Relaxed structures: Na6OTe2

One point defect at a time was put into Na6OTe2: Na vacancy; Te vacancy; Te interstitial. The perfect cell has 27 atoms. Its lattice was held, and the atoms relaxed.

A neutral Na vacancy in Na6OTe2 (P-3m1), 27-atom cell, spin-polarized, relaxed in r2SCAN:
26
Lattice="3.4065 5.9002 -5.1999 3.4065 -5.9002 -5.1999 -6.813 0 -5.1999" pbc="T T T"
Na -0.06 -1.941 -11.511
Na -1.649 1.041 -11.525
Na 1.678 0.994 -11.512
O -0.033 0.004 -10.356
Na -3.464 -3.861 -9.344
Na 5.138 -0.997 -9.309
Na -1.709 4.971 -9.288
Na 1.647 -1.003 -9.219
Na -1.83 -0.927 -9.237
Na 0.048 1.941 -9.156
Te -0.05 -3.915 -8.951
Te -3.341 2.08 -8.968
Te 3.389 1.854 -8.893
Te 3.46 -2.018 -6.735
Te -0.022 4.001 -6.657
Te -3.354 -2.01 -6.586
Na -5.128 0.912 -6.498
Na 3.449 3.954 -6.453
Na 1.675 -4.946 -6.389
Na -1.788 1.033 -6.409
Na 0.256 -1.97 -6.084
Na 1.851 0.686 -6.068
O -0.148 0.072 -5.312
Na -1.694 -0.971 -4.068
Na -0.021 1.98 -4.135
O -0.002 0.017 -0.078

A neutral Na vacancy in Na6OTe2 (P-3m1), 27-atom cell, spin-polarized, relaxed in PBEsol:
26
Lattice="3.3958 5.8816 -5.189 3.3958 -5.8816 -5.189 -6.7915 0 -5.189" pbc="T T T"
Na -0.054 -1.94 -11.492
Na -1.642 1.038 -11.514
Na 1.669 0.996 -11.492
O -0.037 -0.001 -10.33
Na -3.458 -3.845 -9.32
Na 5.125 -0.993 -9.285
Na -1.701 4.956 -9.265
Na 1.642 -0.995 -9.183
Na -1.834 -0.924 -9.209
Na 0.047 1.936 -9.126
Te -0.056 -3.903 -8.922
Te 3.372 1.842 -8.873
Te -3.32 2.084 -8.942
Te 3.455 -2.018 -6.728
Te -3.347 -2.013 -6.579
Te -0.019 3.995 -6.647
Na -5.111 0.905 -6.505
Na 3.449 3.941 -6.456
Na 1.669 -4.925 -6.386
Na -1.787 1.012 -6.402
Na 0.25 -1.959 -6.073
Na 1.851 0.688 -6.044
O -0.145 0.079 -5.294
Na -1.687 -0.972 -4.06
Na -0.025 1.976 -4.119
O -0.001 0.02 -0.082

A neutral Te vacancy in Na6OTe2 (P-3m1), 27-atom cell, relaxed in r2SCAN:
{"group": "R3", "cell": {"a": 11.8, "c": 15.6}, "sites": [["Na", "9b", 0.0012, 0.8321, 0.2586], ["Na", "9b", 0.0056, 0.5029, 0.4069], ["Na", "9b", 0.1656, 0.8322, 0.407], ["Na", "9b", 0.1663, 0.6674, 0.2597], ["Na", "9b", 0.1666, 0.166, 0.9287], ["Na", "9b", 0.1694, 0.8304, 0.0726], ["O", "9b", 0.0008, 0.6671, 0.6673], ["Te", "3a", 0, 0, 0.4251], ["Te", "3a", 0, 0, 0.7589], ["Te", "9b", 0.0003, 0.3319, 0.2402]]}

A neutral Te vacancy in Na6OTe2 (P-3m1), 27-atom cell, relaxed in PBEsol:
{"group": "R3", "cell": {"a": 11.763, "c": 15.567}, "sites": [["Na", "9b", 0, 0.8333, 0.5942], ["Na", "9b", 0.0017, 0.8323, 0.9247], ["Na", "9b", 0.0056, 0.5027, 0.0742], ["Na", "9b", 0.1657, 0.832, 0.0743], ["Na", "9b", 0.1662, 0.667, 0.9258], ["Na", "9b", 0.1701, 0.8299, 0.74], ["O", "9b", 0.0011, 0.6671, 0.3342], ["Te", "3a", 0, 0, 0.092], ["Te", "3a", 0, 0, 0.4259], ["Te", "9b", 0.0002, 0.3318, 0.9067]]}

A neutral Te interstitial in Na6OTe2 (P-3m1), 27-atom cell, relaxed in r2SCAN:
28
Lattice="3.4065 5.9002 -5.1999 3.4065 -5.9002 -5.1999 -6.813 0 -5.1999" pbc="T T T"
Na 0.158 -1.786 -11.857
Na -1.783 0.923 -11.476
Na 1.787 0.935 -11.437
O 0.018 -0.06 -10.43
Na -1.53 -1.354 -9.556
Na 5.026 -0.794 -9.444
Te -3.448 2.604 -9.352
Na -1.624 5.118 -9.406
Na 1.687 -1.099 -9.304
Na -0.187 1.75 -9.069
Na -3.563 -3.974 -9.025
Te 3.424 2.021 -8.964
Te 0.007 -3.897 -8.895
Te -3.406 0.071 -7.841
Te 3.399 -1.862 -6.787
Te -0.017 4.019 -6.717
Na 3.592 4.291 -6.613
Na -0.327 -1.775 -6.532
Na 1.72 -4.661 -6.378
Na 1.728 1.087 -6.395
Te -3.366 -2.463 -6.33
Na -5.282 1.494 -6.126
Na -1.532 1.411 -6.047
O 3.389 -5.699 -5.252
O 0 0.07 -5.24
Na 1.532 -1.272 -4.434
Na -1.729 -0.948 -4.086
Na 0.327 1.916 -3.949

A neutral Te interstitial in Na6OTe2 (P-3m1), 27-atom cell, relaxed in PBEsol:
28
Lattice="3.3958 5.8816 -5.189 3.3958 -5.8816 -5.189 -6.7915 0 -5.189" pbc="T T T"
Na 0.157 -1.769 -11.857
Na -1.786 0.921 -11.458
Na 1.789 0.938 -11.424
O 0.019 -0.056 -10.419
Na -1.529 -1.353 -9.538
Na 5.001 -0.798 -9.415
Na -1.609 5.101 -9.38
Na 1.682 -1.1 -9.288
Te -3.427 2.594 -9.333
Na -3.554 -3.973 -8.981
Na -0.175 1.745 -9.044
Te 0.009 -3.888 -8.866
Te 3.399 2.012 -8.939
Te -3.395 0.072 -7.825
Te 3.386 -1.854 -6.782
Te -0.004 4.009 -6.71
Na 3.571 4.277 -6.606
Na -0.331 -1.76 -6.536
Na 1.713 -4.642 -6.361
Na 1.724 1.085 -6.383
Te -3.364 -2.452 -6.318
Na -5.263 1.493 -6.11
Na -1.528 1.417 -6.039
O 3.376 -5.686 -5.23
O 0 0.069 -5.229
Na 1.529 -1.278 -4.419
Na -1.724 -0.946 -4.076
Na 0.333 1.899 -3.922
